Crystal record: SrCd2Sn2 (P21/m)

SrCd2Sn2 was built from SrZn2Sn2 (P21/m) by replacing Zn by Cd.

The geometry is from r2SCAN (500 eV cutoff) under symmetry constraints. Values from PBEsol and the machine-learned potential PET-OMat-S follow a separate relaxation.

Computing times, on virtual CPUs of a shared AMD EPYC server
Method | k-points | One run
r2SCAN | 6×6×3 | 86 s on 1 CPU
PBEsol | 6×6×3 | 56 s on 1 CPU
r2SCAN+SOC | 6×6×3 | 86 s on 4 CPUs
HSE06 | 6×6×3 | 77 s on 6 CPUs
PET-OMat-S | n/a | under 1 s on 1 CPU
One run is the wall time to compute the 10-atom cell from scratch, at fixed geometry with those k-points, plus any analysis of its bands, orbitals and charges, which differs between methods.

r2SCAN: This metal's shear constants change too much with the k-mesh or smearing to give. The density of states is a broadened average over interpolated bands, and can be 20% or more from the value at the Fermi level itself.

The crystal is monoclinic, P21/m (No. 11), with a = 4.871 Å, b = 4.773 Å, c = 12.156 Å, β = 91.3°. Its sites are Cd 2e (0.777, 1/4, 0.3619), 2e (0.216, 1/4, 0.0009); Sr 2e (1/4, 3/4, 0.2487); Sn 2e (0.714, 1/4, 0.1354), 2e (0.274, 1/4, 0.4984).

Property | Method and value
Formation energy (eV/atom) | r2SCAN gives −0.383, PBEsol gives −0.371, PET-OMat-S gives −0.345
Volume per atom (Å³) | r2SCAN gives 28.26, PBEsol gives 27.39, PET-OMat-S gives 29.19
Bulk modulus (GPa) | r2SCAN gives 46, PBEsol gives 48, PET-OMat-S gives 39
Density of states at E_F (states/eV per atom) | r2SCAN gives 0.19, PBEsol gives 0.21
Shear modulus (GPa) | PBEsol gives 19, PET-OMat-S gives 13
Debye temperature from elasticity (K) | PBEsol gives 187, PET-OMat-S gives 154
Highest phonon at Γ (cm⁻¹) | PBEsol gives 178, PET-OMat-S gives 165

It has no band gap in r2SCAN. It has none in HSE06 either.

At 0 K, PBEsol finds no imaginary vibration at the zone centre.